Relaxed structures from a DFT study of interstitial Ti in HfO2 (Pca21)

They can include metastable forms and reference structures, such as a clean host or a free molecule. Learned potentials proposed many of the starting structures, and made any amorphous part.

A periodic cell (Hf32O64Ti, charge +3, net moment 1 μB), relaxed in DD-RSH-CAM:
97
Lattice="10.4923 0 0 5.2462 -10.0601 0 5.2462 0 -10.1175" pbc="T T T"
Hf 10.689 -8.865 -10.064
Hf 10.662 -3.808 -10.102
Hf 13.441 -1.216 -10.055
Hf 8.04 -1.381 -10.049
Hf 16.477 -8.848 -9.938
Ti 13.863 -8.688 -9.934
O 15.022 -10.038 -9.01
O 12.499 -9.786 -9.019
O 15.028 -0.137 -8.911
O 17.734 -9.943 -8.816
O 11.877 -5.173 -8.819
O 17.137 -5.191 -8.825
O 14.498 -4.883 -8.839
O 9.271 -4.802 -8.823
O 13.806 -7.355 -8.508
O 8.615 -7.228 -8.428
O 6.051 -2.759 -8.442
O 11.237 -2.774 -8.361
O 13.864 -2.272 -8.275
O 8.582 -2.202 -8.281
O 11.195 -7.83 -8.234
O 16.552 -7.793 -8.182
Hf 10.255 -6.193 -7.569
Hf 15.533 -6.181 -7.568
Hf 7.665 -3.88 -7.55
Hf 12.884 -3.849 -7.524
Hf 10.308 -1.241 -7.479
Hf 5.053 -1.354 -7.41
Hf 18.298 -8.661 -7.271
Hf 12.866 -8.667 -7.203
O 6.37 -0.103 -6.354
O 9.004 -9.994 -6.278
O 14.222 -9.958 -6.347
O 6.371 -5.221 -6.29
O 11.618 -5.22 -6.284
O 9.002 -4.885 -6.273
O 14.273 -4.883 -6.3
O 11.615 -0.113 -6.334
O 9.479 -7.396 -5.96
O 14.689 -7.387 -6.019
O 6.982 -2.797 -5.869
O 12.268 -2.84 -5.814
O 9.66 -2.237 -5.768
O 4.394 -2.268 -5.694
O 12.144 -7.776 -5.592
O 17.45 -7.811 -5.624
Hf 15.763 -8.901 -5.069
Hf 10.505 -8.918 -4.986
Hf 7.978 -6.17 -4.954
Hf 13.217 -6.146 -4.976
Hf 5.355 -3.883 -4.977
Hf 10.577 -3.877 -4.993
Hf 7.948 -1.218 -5.041
Hf 13.173 -1.235 -5.01
O 9.151 -9.896 -3.762
O 14.42 -9.889 -3.814
O 11.831 -5.232 -3.752
O 14.462 -4.864 -3.773
O 6.544 -0.217 -3.814
O 11.768 -0.211 -3.835
O 6.606 -5.189 -3.747
O 9.238 -4.892 -3.75
O 5.866 -7.895 -3.262
O 8.565 -7.248 -3.263
O 13.827 -7.23 -3.307
O 11.176 -2.844 -3.272
O 8.537 -2.183 -3.293
O 11.125 -7.947 -3.206
O 5.92 -2.836 -3.227
O 3.285 -2.18 -3.23
Hf 7.57 -8.928 -2.649
Hf 12.931 -8.925 -2.577
Hf 10.309 -6.275 -2.462
Hf 5.039 -6.22 -2.481
Hf 12.894 -3.86 -2.526
Hf 7.671 -3.802 -2.493
Hf 5.028 -1.16 -2.489
Hf 10.28 -1.157 -2.518
O 8.88 -9.907 -1.27
O 14.304 -9.858 -1.25
O 3.831 -4.811 -1.263
O 9.079 -4.849 -1.265
O 1.127 -0.14 -1.274
O 6.44 -5.17 -1.246
O 11.677 -5.225 -1.241
O 6.491 -0.202 -1.237
O 12.53 -7.758 -0.874
O 7.207 -7.778 -0.805
O 12.365 -2.906 -0.759
O 9.777 -2.245 -0.81
O 4.595 -7.154 -0.697
O 7.174 -2.856 -0.69
O 4.498 -2.183 -0.746
O 9.812 -7.294 -0.632
Hf 13.327 -6.118 0.001
Hf 7.964 -5.979 -0.022
Hf 10.653 -3.878 -0.002

A periodic cell (Hf32O64Ti, charge +2, net moment 2 μB), relaxed in DD-RSH-CAM:
97
Lattice="10.4923 0 0 5.2462 -10.0601 0 5.2462 0 -10.1175" pbc="T T T"
Hf 10.628 -8.863 -10.091
Hf 16.236 -8.892 -10.083
Hf 8.081 -1.321 -10.077
Hf 13.36 -1.208 -10.111
Ti 13.657 -8.647 -9.864
O 12.239 -9.965 -8.96
O 14.824 -10.009 -8.946
O 11.903 -5.173 -8.85
O 17.151 -5.177 -8.85
O 9.287 -4.828 -8.855
O 14.528 -4.839 -8.866
O 19.95 -9.95 -8.817
O 12.141 -0.101 -8.845
O 13.789 -7.256 -8.401
O 8.605 -7.21 -8.363
O 6.032 -2.755 -8.402
O 11.239 -2.819 -8.355
O 11.19 -7.842 -8.269
O 16.525 -7.844 -8.315
O 8.615 -2.213 -8.317
O 13.858 -2.214 -8.308
Hf 10.299 -6.186 -7.576
Hf 15.57 -6.206 -7.606
Hf 7.699 -3.864 -7.572
Hf 12.929 -3.843 -7.555
Hf 18.267 -8.836 -7.505
Hf 5.045 -1.252 -7.496
Hf 10.364 -1.206 -7.549
Hf 12.857 -8.783 -7.308
O 9.039 -9.918 -6.273
O 14.283 -9.916 -6.337
O 6.424 -5.223 -6.33
O 11.687 -5.212 -6.316
O 9.051 -4.851 -6.313
O 14.324 -4.856 -6.334
O 11.675 -0.161 -6.333
O 6.389 -0.137 -6.33
O 14.912 -7.272 -5.905
O 7.113 -7.873 -5.765
O 9.709 -7.239 -5.826
O 12.354 -2.851 -5.806
O 7.098 -2.834 -5.826
O 4.479 -2.215 -5.776
O 9.744 -2.2 -5.787
O 12.301 -7.838 -5.627
Hf 15.863 -8.882 -5.09
Hf 10.569 -8.878 -4.987
Hf 8.02 -6.199 -5.039
Hf 13.28 -6.154 -5.024
Hf 5.403 -3.875 -5.044
Hf 10.628 -3.866 -5.033
Hf 8.017 -1.204 -5.044
Hf 13.236 -1.209 -5.036
O 9.22 -9.891 -3.768
O 14.503 -9.873 -3.81
O 6.643 -5.195 -3.797
O 11.878 -5.226 -3.783
O 9.267 -4.867 -3.788
O 14.515 -4.854 -3.8
O 6.622 -0.188 -3.817
O 11.853 -0.196 -3.828
O 5.937 -7.869 -3.321
O 8.589 -7.225 -3.283
O 13.846 -7.204 -3.284
O 5.96 -2.829 -3.276
O 11.203 -2.846 -3.271
O 3.329 -2.187 -3.263
O 8.583 -2.162 -3.274
O 11.168 -7.925 -3.191
Hf 7.637 -8.9 -2.637
Hf 12.973 -8.899 -2.578
Hf 7.691 -3.816 -2.555
Hf 5.076 -6.211 -2.514
Hf 10.317 -6.232 -2.504
Hf 12.934 -3.866 -2.544
Hf 5.069 -1.173 -2.528
Hf 10.332 -1.155 -2.527
O 9.002 -9.861 -1.258
O 14.331 -9.853 -1.253
O 6.464 -5.157 -1.282
O 11.698 -5.228 -1.258
O 3.841 -4.83 -1.278
O 9.113 -4.796 -1.296
O 6.518 -0.225 -1.282
O 1.179 -0.112 -1.286
O 12.494 -7.831 -0.807
O 7.105 -7.73 -0.839
O 1.911 -2.882 -0.771
O 4.549 -2.182 -0.768
O 9.818 -2.17 -0.753
O 4.559 -7.169 -0.726
O 9.729 -7.249 -0.664
O 7.192 -2.865 -0.723
Hf 13.312 -6.155 -0.001
Hf 8.017 -5.968 -0.043
Hf 5.419 -3.831 0.001
Hf 10.686 -3.844 -0.011

A periodic cell (Hf32O64Ti, charge +1, net moment 1 μB), relaxed in DD-RSH-CAM:
97
Lattice="10.4923 0 0 5.2462 -10.0601 0 5.2462 0 -10.1175" pbc="T T T"
Hf 10.614 -8.851 -10.093
Hf 16.124 -8.902 -10.098
Hf 10.667 -3.841 -10.108
Hf 8.104 -1.273 -10.062
Hf 13.334 -1.193 -10.109
Ti 13.502 -8.664 -9.911
O 14.728 -9.986 -8.905
O 9.282 -4.837 -8.856
O 14.533 -4.833 -8.852
O 6.872 -0.008 -8.893
O 19.872 -9.911 -8.828
O 11.898 -5.19 -8.842
O 17.146 -5.185 -8.848
O 12.055 -0.143 -8.842
O 13.79 -7.264 -8.386
O 6.019 -2.782 -8.368
O 16.499 -7.857 -8.327
O 11.192 -7.845 -8.3
O 8.594 -7.206 -8.348
O 11.242 -2.83 -8.34
O 8.63 -2.227 -8.304
O 13.861 -2.195 -8.307
Hf 10.313 -6.186 -7.581
Hf 15.563 -6.211 -7.602
Hf 7.701 -3.866 -7.572
Hf 12.944 -3.847 -7.568
Hf 10.364 -1.202 -7.556
Hf 18.243 -8.857 -7.543
Hf 5.073 -1.204 -7.54
Hf 12.883 -8.83 -7.344
O 9.055 -9.901 -6.297
O 14.299 -9.921 -6.315
O 6.428 -5.223 -6.328
O 11.695 -5.208 -6.312
O 14.325 -4.855 -6.325
O 9.062 -4.849 -6.317
O 6.403 -0.151 -6.298
O 11.69 -0.17 -6.332
O 14.942 -7.262 -5.882
O 7.132 -7.878 -5.787
O 9.737 -7.223 -5.821
O 12.381 -2.853 -5.802
O 7.134 -2.848 -5.804
O 4.515 -2.199 -5.801
O 9.77 -2.192 -5.773
O 12.324 -7.837 -5.664
Hf 15.877 -8.888 -5.093
Hf 8.028 -6.199 -5.053
Hf 13.268 -1.204 -5.055
Hf 10.593 -8.867 -4.996
Hf 13.29 -6.163 -5.023
Hf 5.413 -3.864 -5.044
Hf 10.648 -3.862 -5.033
Hf 8.033 -1.209 -5.02
O 9.241 -9.893 -3.784
O 14.525 -9.874 -3.795
O 6.666 -5.194 -3.794
O 11.9 -5.214 -3.777
O 9.283 -4.862 -3.791
O 14.544 -4.862 -3.792
O 6.643 -0.174 -3.8
O 11.875 -0.2 -3.824
O 5.946 -7.863 -3.361
O 8.605 -7.225 -3.311
O 13.85 -7.205 -3.274
O 5.979 -2.82 -3.282
O 11.209 -2.842 -3.264
O 3.349 -2.197 -3.283
O 11.184 -7.904 -3.21
O 8.6 -2.16 -3.248
Hf 7.646 -8.882 -2.654
Hf 12.97 -8.888 -2.556
Hf 5.097 -6.217 -2.502
Hf 10.313 -6.22 -2.503
Hf 12.945 -3.854 -2.527
Hf 7.698 -3.827 -2.535
Hf 5.078 -1.169 -2.523
Hf 10.348 -1.153 -2.512
O 9.052 -9.853 -1.269
O 14.337 -9.855 -1.255
O 11.692 -5.225 -1.252
O 6.446 -5.132 -1.282
O 3.83 -4.837 -1.271
O 9.116 -4.804 -1.288
O 6.512 -0.222 -1.277
O 1.219 -0.082 -1.268
O 7.017 -7.676 -0.947
O 12.449 -7.843 -0.787
O 1.904 -2.861 -0.768
O 4.562 -2.192 -0.77
O 9.694 -7.269 -0.698
O 4.516 -7.177 -0.729
O 7.195 -2.855 -0.718
O 9.822 -2.149 -0.731
Hf 13.291 -6.169 0.001
Hf 8.028 -6.044 -0.024
Hf 10.683 -3.836 -0.003

A periodic cell (Hf32O64Ti), relaxed in DD-RSH-CAM:
97
Lattice="10.4923 0 0 5.2462 -10.0601 0 5.2462 0 -10.1175" pbc="T T T"
Hf 15.964 -8.927 -10.083
Hf 10.576 -8.824 -10.065
Hf 18.48 -6.192 -10.103
Hf 10.632 -3.845 -10.065
Hf 15.892 -3.844 -10.095
Hf 13.295 -1.181 -10.085
Ti 13.266 -8.748 -9.979
Hf 8.072 -1.305 -10.03
O 14.573 -9.948 -8.807
O 19.79 -9.892 -8.808
O 11.877 -5.191 -8.818
O 17.112 -5.202 -8.824
O 9.256 -4.864 -8.832
O 14.503 -4.836 -8.831
O 11.945 -0.184 -8.818
O 6.755 -0.108 -8.816
O 13.802 -7.281 -8.433
O 16.461 -7.872 -8.327
O 11.235 -7.836 -8.339
O 8.584 -7.231 -8.336
O 5.997 -2.809 -8.334
O 11.219 -2.844 -8.29
O 8.626 -2.259 -8.281
O 13.845 -2.186 -8.285
Hf 18.201 -8.881 -7.554
Hf 10.31 -6.206 -7.565
Hf 15.528 -6.23 -7.592
Hf 5.082 -1.173 -7.552
Hf 7.676 -3.888 -7.544
Hf 12.938 -3.843 -7.542
Hf 10.335 -1.201 -7.529
Hf 12.948 -8.905 -7.388
O 9.059 -9.894 -6.291
O 14.315 -9.948 -6.253
O 6.404 -5.228 -6.306
O 11.679 -5.208 -6.296
O 9.051 -4.864 -6.302
O 14.305 -4.875 -6.3
O 6.421 -0.171 -6.265
O 11.696 -0.192 -6.298
O 14.934 -7.291 -5.883
O 7.125 -7.876 -5.809
O 9.743 -7.23 -5.817
O 7.147 -2.866 -5.769
O 12.394 -2.858 -5.763
O 4.525 -2.197 -5.79
O 12.336 -7.846 -5.713
O 9.77 -2.205 -5.748
Hf 15.889 -8.901 -5.061
Hf 10.617 -8.872 -5.002
Hf 8.014 -6.208 -5.049
Hf 13.282 -6.197 -5.006
Hf 5.401 -3.866 -5.017
Hf 10.651 -3.865 -5.011
Hf 8.031 -1.218 -4.974
Hf 13.282 -1.193 -5.026
O 9.27 -9.896 -3.769
O 14.54 -9.884 -3.756
O 6.681 -5.193 -3.771
O 11.908 -5.214 -3.763
O 9.283 -4.855 -3.773
O 14.561 -4.887 -3.762
O 6.657 -0.167 -3.764
O 11.893 -0.201 -3.765
O 5.949 -7.851 -3.391
O 8.612 -7.221 -3.337
O 13.844 -7.226 -3.262
O 5.985 -2.809 -3.271
O 3.355 -2.215 -3.267
O 11.191 -7.884 -3.231
O 11.201 -2.843 -3.236
O 8.611 -2.158 -3.204
Hf 7.667 -8.836 -2.574
Hf 12.946 -8.883 -2.507
Hf 5.108 -6.254 -2.453
Hf 10.287 -6.228 -2.495
Hf 12.941 -3.866 -2.51
Hf 7.683 -3.822 -2.507
Hf 5.069 -1.165 -2.493
Hf 10.36 -1.143 -2.472
O 6.394 -5.078 -1.264
O 9.079 -4.818 -1.261
O 9.087 -9.921 -1.221
O 14.319 -9.875 -1.241
O 11.65 -5.23 -1.231
O 3.784 -4.851 -1.24
O 6.485 -0.216 -1.246
O 1.272 -0.027 -1.19
O 6.874 -7.546 -1.033
O 12.343 -7.851 -0.761
O 9.589 -7.308 -0.777
O 12.36 -2.87 -0.759
O 4.407 -7.196 -0.734
O 7.175 -2.843 -0.685
O 4.536 -2.221 -0.744
O 9.811 -2.14 -0.69
Hf 7.975 -6.074 -0.009

A periodic cell (Hf32O64Ti, charge -1, net moment 1 μB), relaxed in DD-RSH-CAM:
97
Lattice="10.4923 0 0 5.2462 -10.0601 0 5.2462 0 -10.1175" pbc="T T T"
Hf 16.016 -8.925 -10.07
Hf 10.655 -8.844 -10.077
Hf 18.492 -6.194 -10.102
Hf 13.222 -6.073 -10.115
Hf 10.628 -3.845 -10.071
Hf 15.893 -3.847 -10.11
Hf 8.063 -1.278 -10.061
Hf 13.309 -1.176 -10.097
Ti 13.447 -8.666 -9.946
O 6.803 -0.062 -8.874
O 14.62 -9.957 -8.81
O 19.823 -9.891 -8.822
O 11.857 -5.197 -8.81
O 17.11 -5.198 -8.827
O 9.248 -4.849 -8.83
O 14.504 -4.809 -8.826
O 11.984 -0.188 -8.81
O 13.801 -7.238 -8.378
O 11.175 -7.853 -8.277
O 16.472 -7.869 -8.312
O 8.562 -7.205 -8.315
O 5.996 -2.795 -8.346
O 11.214 -2.844 -8.299
O 8.61 -2.242 -8.288
O 13.837 -2.181 -8.282
Hf 18.213 -8.876 -7.553
Hf 10.296 -6.2 -7.558
Hf 15.525 -6.222 -7.589
Hf 7.674 -3.878 -7.552
Hf 5.07 -1.18 -7.552
Hf 12.93 -3.843 -7.548
Hf 10.334 -1.195 -7.536
Hf 12.929 -8.89 -7.402
O 9.059 -9.891 -6.296
O 14.321 -9.935 -6.263
O 6.403 -5.22 -6.303
O 11.677 -5.21 -6.293
O 9.039 -4.859 -6.297
O 14.299 -4.866 -6.299
O 6.412 -0.177 -6.283
O 11.7 -0.187 -6.308
O 14.951 -7.27 -5.856
O 7.126 -7.877 -5.806
O 9.739 -7.219 -5.792
O 7.132 -2.859 -5.778
O 12.383 -2.855 -5.771
O 4.516 -2.2 -5.798
O 9.761 -2.206 -5.752
O 12.336 -7.851 -5.678
Hf 15.895 -8.901 -5.057
Hf 10.612 -8.873 -5.001
Hf 8.011 -6.217 -5.03
Hf 13.282 -6.2 -5.006
Hf 5.394 -3.865 -5.016
Hf 10.643 -3.872 -5.012
Hf 8.021 -1.206 -4.998
Hf 13.27 -1.186 -5.028
O 9.273 -9.913 -3.785
O 14.515 -9.883 -3.772
O 6.67 -5.198 -3.767
O 11.903 -5.22 -3.767
O 9.272 -4.859 -3.775
O 14.554 -4.889 -3.762
O 6.647 -0.174 -3.779
O 11.863 -0.232 -3.788
O 5.92 -7.864 -3.371
O 8.598 -7.224 -3.305
O 5.966 -2.819 -3.268
O 3.342 -2.226 -3.279
O 11.179 -7.901 -3.215
O 13.832 -7.216 -3.244
O 11.185 -2.867 -3.239
O 8.574 -2.169 -3.231
Hf 7.652 -8.868 -2.526
Hf 12.948 -8.892 -2.517
Hf 5.102 -6.257 -2.453
Hf 10.273 -6.238 -2.485
Hf 12.933 -3.873 -2.511
Hf 7.677 -3.827 -2.502
Hf 5.055 -1.163 -2.494
Hf 10.335 -1.156 -2.504
O 6.387 -5.084 -1.265
O 9.09 -4.805 -1.268
O 6.505 -0.233 -1.26
O 1.174 -0.144 -1.256
O 9.096 -9.916 -1.224
O 14.321 -9.868 -1.248
O 11.66 -5.234 -1.235
O 3.785 -4.855 -1.242
O 6.91 -7.574 -1.011
O 12.391 -7.85 -0.77
O 12.361 -2.875 -0.763
O 4.532 -2.224 -0.753
O 9.65 -7.27 -0.743
O 4.453 -7.187 -0.696
O 7.169 -2.845 -0.685
O 9.788 -2.162 -0.709

A periodic cell (Hf32O64Ti, charge -2), relaxed in DD-RSH-CAM:
97
Lattice="10.4923 0 0 5.2462 -10.0601 0 5.2462 0 -10.1175" pbc="T T T"
Hf 15.885 -3.876 -10.1
Hf 7.996 -1.138 -10.093
Hf 13.283 -1.147 -10.113
Hf 13.179 -6.312 -9.998
O 14.465 -9.887 -8.89
O 19.67 -9.895 -8.914
O 11.962 -5.021 -8.875
O 9.247 -4.783 -8.889
O 11.802 -0.239 -8.878
O 11.739 -10.053 -8.779
O 11.445 -7.451 -8.776
O 17.156 -5.228 -8.849
O 14.549 -4.866 -8.838
O 16.412 -7.876 -8.376
O 8.613 -7.221 -8.362
O 5.992 -2.867 -8.336
O 11.177 -2.834 -8.278
O 13.841 -2.197 -8.339
O 8.53 -2.142 -8.291
O 13.855 -7.186 -8.233
Ti 10.144 -8.593 -7.681
Hf 18.067 -8.936 -7.589
Hf 15.588 -6.209 -7.587
Hf 10.369 -6.044 -7.636
Hf 7.698 -3.857 -7.582
Hf 12.992 -3.823 -7.557
Hf 10.284 -1.16 -7.597
Hf 5.083 -1.207 -7.53
Hf 12.895 -8.846 -7.427
O 9.084 -9.928 -6.375
O 14.372 -9.894 -6.311
O 6.509 -5.265 -6.331
O 11.77 -5.239 -6.307
O 9.13 -4.823 -6.328
O 14.378 -4.845 -6.319
O 11.692 -0.247 -6.305
O 6.606 -0.493 -6.196
O 9.818 -7.258 -5.962
O 7.163 -7.921 -5.792
O 15.079 -7.198 -5.775
O 12.425 -2.881 -5.754
O 4.531 -2.25 -5.772
O 9.805 -2.21 -5.782
O 7.218 -2.976 -5.73
O 12.56 -7.941 -5.593
Hf 10.792 -8.971 -5.103
Hf 15.9 -8.909 -5.062
Hf 8.099 -6.245 -5.103
Hf 13.308 -1.184 -5.064
Hf 13.337 -6.187 -5.022
Hf 5.467 -3.894 -5.047
Hf 10.692 -3.872 -5.037
Hf 8.093 -1.236 -5.025
O 9.305 -9.936 -3.835
O 14.554 -9.917 -3.799
O 6.712 -5.252 -3.792
O 11.945 -5.208 -3.776
O 9.322 -4.903 -3.798
O 14.57 -4.864 -3.79
O 11.913 -0.211 -3.809
O 6.704 -0.217 -3.735
O 8.629 -7.267 -3.359
O 5.96 -7.908 -3.296
O 13.856 -7.204 -3.252
O 11.22 -7.87 -3.222
O 5.955 -2.884 -3.244
O 11.207 -2.871 -3.248
O 3.336 -2.193 -3.248
O 8.608 -2.242 -3.226
Hf 7.728 -8.914 -2.604
Hf 12.935 -8.866 -2.529
Hf 5.099 -6.22 -2.539
Hf 10.306 -6.242 -2.487
Hf 7.705 -3.899 -2.492
Hf 12.949 -3.849 -2.495
Hf 5.089 -1.181 -2.53
Hf 10.323 -1.2 -2.512
O 9.07 -9.882 -1.3
O 14.306 -9.912 -1.324
O 11.671 -5.215 -1.256
O 3.819 -4.835 -1.27
O 1.252 -0.261 -1.264
O 6.443 -0.174 -1.26
O 6.4 -5.206 -1.243
O 9.016 -4.901 -1.236
O 7.174 -7.871 -0.934
O 4.456 -7.2 -0.827
O 7.121 -2.821 -0.755
O 12.373 -7.886 -0.732
O 9.727 -7.227 -0.711
O 1.905 -2.868 -0.706
O 9.761 -2.207 -0.735
O 4.487 -2.135 -0.707
Hf 5.428 -8.817 -0.13
Hf 10.617 -8.908 -0.01
Hf 13.281 -6.218 0.001
Hf 5.416 -3.798 -0.001

A periodic cell (Hf32O64Ti, charge +1, net moment 3 μB), relaxed in DD-RSH-CAM:
97
Lattice="10.4923 0 0 5.2462 -10.0601 0 5.2462 0 -10.1175" pbc="T T T"
Hf 10.649 -8.863 -10.102
Hf 16.214 -8.892 -10.059
Hf 10.659 -3.833 -10.111
Hf 8.072 -1.31 -10.09
Hf 13.353 -1.199 -10.111
Ti 13.698 -8.62 -9.888
O 12.226 -9.976 -8.971
O 14.812 -10.022 -8.93
O 9.278 -4.826 -8.851
O 14.526 -4.814 -8.856
O 19.951 -9.943 -8.826
O 11.885 -5.175 -8.836
O 17.144 -5.178 -8.848
O 12.135 -0.115 -8.829
O 8.604 -7.206 -8.357
O 6.03 -2.754 -8.406
O 11.241 -2.82 -8.352
O 11.192 -7.83 -8.289
O 16.53 -7.84 -8.303
O 13.814 -7.194 -8.337
O 8.615 -2.216 -8.317
O 13.856 -2.204 -8.304
Hf 10.302 -6.181 -7.576
Hf 15.564 -6.195 -7.597
Hf 7.696 -3.86 -7.572
Hf 12.935 -3.843 -7.558
Hf 18.268 -8.836 -7.51
Hf 5.051 -1.246 -7.504
Hf 10.366 -1.207 -7.548
Hf 12.87 -8.784 -7.361
O 9.049 -9.914 -6.286
O 14.289 -9.905 -6.336
O 6.432 -5.212 -6.317
O 11.688 -5.207 -6.311
O 9.053 -4.847 -6.31
O 14.323 -4.847 -6.322
O 11.683 -0.163 -6.328
O 6.397 -0.138 -6.337
O 14.946 -7.25 -5.869
O 7.126 -7.873 -5.771
O 9.72 -7.234 -5.828
O 7.101 -2.825 -5.828
O 12.359 -2.846 -5.806
O 4.488 -2.212 -5.783
O 9.747 -2.196 -5.78
O 12.317 -7.838 -5.65
Hf 15.871 -8.881 -5.087
Hf 10.586 -8.876 -5
Hf 8.024 -6.201 -5.034
Hf 13.287 -6.165 -5.023
Hf 5.407 -3.87 -5.031
Hf 10.634 -3.865 -5.03
Hf 8.018 -1.194 -5.048
Hf 13.244 -1.2 -5.038
O 9.237 -9.896 -3.79
O 14.504 -9.874 -3.81
O 6.657 -5.198 -3.785
O 11.89 -5.221 -3.783
O 9.274 -4.869 -3.784
O 14.531 -4.864 -3.79
O 6.628 -0.185 -3.817
O 11.859 -0.202 -3.821
O 5.93 -7.873 -3.34
O 8.593 -7.238 -3.295
O 13.843 -7.206 -3.274
O 5.961 -2.832 -3.273
O 11.2 -2.85 -3.27
O 3.333 -2.202 -3.281
O 8.576 -2.167 -3.276
O 11.175 -7.918 -3.207
Hf 7.635 -8.902 -2.601
Hf 12.966 -8.896 -2.569
Hf 5.089 -6.224 -2.502
Hf 10.304 -6.239 -2.495
Hf 12.938 -3.869 -2.541
Hf 7.691 -3.822 -2.532
Hf 5.06 -1.168 -2.526
Hf 10.324 -1.16 -2.534
O 8.984 -9.933 -1.3
O 14.326 -9.855 -1.255
O 11.689 -5.225 -1.258
O 6.439 -5.14 -1.273
O 3.825 -4.84 -1.273
O 9.094 -4.821 -1.282
O 6.51 -0.223 -1.279
O 1.156 -0.13 -1.288
O 7.067 -7.705 -0.919
O 12.487 -7.827 -0.809
O 12.392 -2.879 -0.777
O 4.542 -2.203 -0.775
O 9.802 -2.18 -0.76
O 4.546 -7.173 -0.72
O 9.747 -7.248 -0.689
O 7.186 -2.854 -0.718
Hf 13.302 -6.163 0
Hf 7.991 -6.028 -0.009
Hf 10.669 -3.851 -0.014

A periodic cell (Hf32O64Ti, charge +3, net moment 1 μB), relaxed in DD-RSH-CAM:
97
Lattice="10.4923 0 0 5.2462 -10.0601 0 5.2462 0 -10.1175" pbc="T T T"
Hf 13.321 -6.224 -10.07
Hf 15.959 -3.861 -10.114
Hf 10.688 -3.803 -10.084
Hf 8.085 -1.16 -10.101
Hf 13.33 -1.162 -10.078
Hf 18.545 -6.276 -10.047
O 19.975 -9.914 -8.856
O 9.282 -4.849 -8.852
O 14.529 -4.812 -8.854
O 6.744 -0.142 -8.863
O 14.548 -9.858 -8.837
O 11.923 -5.167 -8.836
O 17.178 -5.224 -8.83
O 11.877 -0.204 -8.829
O 16.319 -7.753 -8.464
O 11.156 -7.774 -8.394
O 8.59 -2.246 -8.394
O 13.766 -7.154 -8.286
O 5.998 -2.906 -8.35
O 11.19 -2.856 -8.28
O 13.864 -2.183 -8.333
O 8.546 -7.294 -8.22
Hf 15.527 -6.12 -7.589
Hf 10.402 -5.98 -7.61
Hf 7.707 -3.877 -7.59
Hf 12.948 -3.811 -7.572
Hf 12.914 -8.862 -7.536
Hf 5.083 -1.384 -7.518
Hf 10.175 -1.209 -7.525
Hf 17.618 -8.844 -7.413
Ti 9.745 -8.685 -7.403
O 19.078 -10.04 -6.475
O 11.111 -9.788 -6.488
O 8.58 -0.135 -6.38
O 16.373 -9.948 -6.282
O 6.47 -5.189 -6.297
O 11.73 -5.172 -6.289
O 9.108 -4.885 -6.312
O 14.337 -4.802 -6.294
O 9.8 -7.349 -5.976
O 14.992 -7.226 -5.898
O 7.066 -2.759 -5.912
O 12.369 -2.775 -5.831
O 4.532 -2.201 -5.752
O 7.058 -7.789 -5.654
O 12.414 -7.829 -5.704
O 9.745 -2.272 -5.748
Hf 8.072 -6.177 -5.033
Hf 13.355 -6.194 -5.042
Hf 5.45 -3.879 -5.022
Hf 10.721 -3.851 -4.994
Hf 8.063 -1.355 -4.882
Hf 13.299 -1.243 -4.949
Hf 15.806 -8.663 -4.75
Hf 10.741 -8.667 -4.68
O 9.384 -9.957 -3.817
O 6.743 -5.219 -3.761
O 11.993 -5.22 -3.755
O 9.336 -4.881 -3.768
O 6.745 -0.101 -3.827
O 11.992 -0.114 -3.803
O 14.603 -9.994 -3.748
O 14.606 -4.885 -3.743
O 8.917 -7.386 -3.489
O 14.129 -7.395 -3.429
O 6.132 -2.796 -3.34
O 11.339 -2.84 -3.284
O 8.723 -2.27 -3.167
O 3.456 -2.239 -3.24
O 6.157 -7.813 -3.098
O 11.465 -7.776 -3.068
Hf 7.844 -8.899 -2.539
Hf 13.103 -8.919 -2.456
Hf 7.758 -3.885 -2.45
Hf 13.031 -3.878 -2.463
Hf 5.167 -1.218 -2.513
Hf 10.433 -1.233 -2.479
Hf 5.141 -6.17 -2.425
Hf 10.391 -6.145 -2.449
O 9.187 -9.889 -1.282
O 1.347 -0.211 -1.302
O 6.568 -0.216 -1.285
O 14.455 -9.896 -1.229
O 6.511 -5.19 -1.216
O 11.777 -5.232 -1.222
O 3.875 -4.894 -1.22
O 9.145 -4.864 -1.242
O 9.782 -7.231 -0.781
O 4.578 -2.183 -0.767
O 7.248 -7.898 -0.734
O 12.481 -7.946 -0.68
O 4.548 -7.248 -0.737
O 1.938 -2.844 -0.743
O 7.194 -2.837 -0.699
O 9.828 -2.181 -0.702
Hf 5.545 -8.924 -0.112
Hf 10.677 -8.923 -0.037
